Crystal record: Ti4Fe2PdPtSb4 (I-4)

This crystal was modelled from Ti2FePtSb2 (I-42d) by replacing 50% of the Pt by Pd in an ordered pattern.

How was it computed?
HSE06: hybrid DFT (VASP), gave the structure
G0W0@HSE06: many-body GW (VASP), at the HSE06 geometry
r2SCAN: meta-GGA DFT (VASP), relaxed for itself

Computing times, on virtual CPUs of a shared AMD EPYC server
Method | k-points | One run
HSE06 (VASP) | 3×3×3 | 30 min on 16 CPUs
r2SCAN (VASP) | 6×6×6 | 3.9 min on 8 CPUs
B1WC (VASP) | 3×3×3 | 12 min on 16 CPUs
G0W0@HSE06 (VASP) | 3×3×3 | 6.1 h on 16 CPUs
evGW0@r2SCAN (VASP) | 3×3×3 | 86 min on 16 CPUs
One run is the wall time to compute the 12-atom cell from scratch, at fixed geometry with those k-points, plus any analysis of its bands, orbitals and charges, which differs between methods. Semilocal runs correct the energies, forces and stresses of HSE06 (VASP) for a coarse k-mesh, and a single run's time leaves them out.

The G0W0@HSE06 k-mesh misses a band edge, which was reached by a step of 0.13 eV along the r2SCAN bands. The properties listed below are for a state with no moment on Fe. Spin-orbit coupling is left out of the properties listed below, though the crystal holds Pt and Sb. The HSE06 k-mesh is coarse, which can put its gap about 0.05 eV off.

Where are the atoms?
data_Ti4Fe2PdPtSb4
_symmetry_space_group_name_H-M 'I-4'
_symmetry_Int_Tables_number 82
_cell_length_a 6.011
_cell_length_b 6.011
_cell_length_c 11.868
_cell_angle_alpha 90
_cell_angle_beta 90
_cell_angle_gamma 90
loop_
_atom_site_label
_atom_site_fract_x
_atom_site_fract_y
_atom_site_fract_z
Ti1 0.2488 0.2671 0.3757
Fe1 0 0.5 0.25
Fe2 0 0 0
Sb1 0.2346 0.248 0.1261
Pd1 0.5 0 0.25
Pt1 0 0 0.5

What is known of its stability?
At 0 K, the machine-learned potential MACE-MPA-0 finds no imaginary vibration at the zone centre.

What does the calculation predict?
Property | HSE06 | G0W0@HSE06 | r2SCAN
Band gap (eV) | 1.35 | 1.06 | 0.98
Formation energy (eV/atom) | −0.568 | n/a | −0.649
Volume per atom (Å³) | 17.86 | n/a | 18.26

The self-consistent evGW0@r2SCAN in the program VASP gives a band gap of 0.97 eV.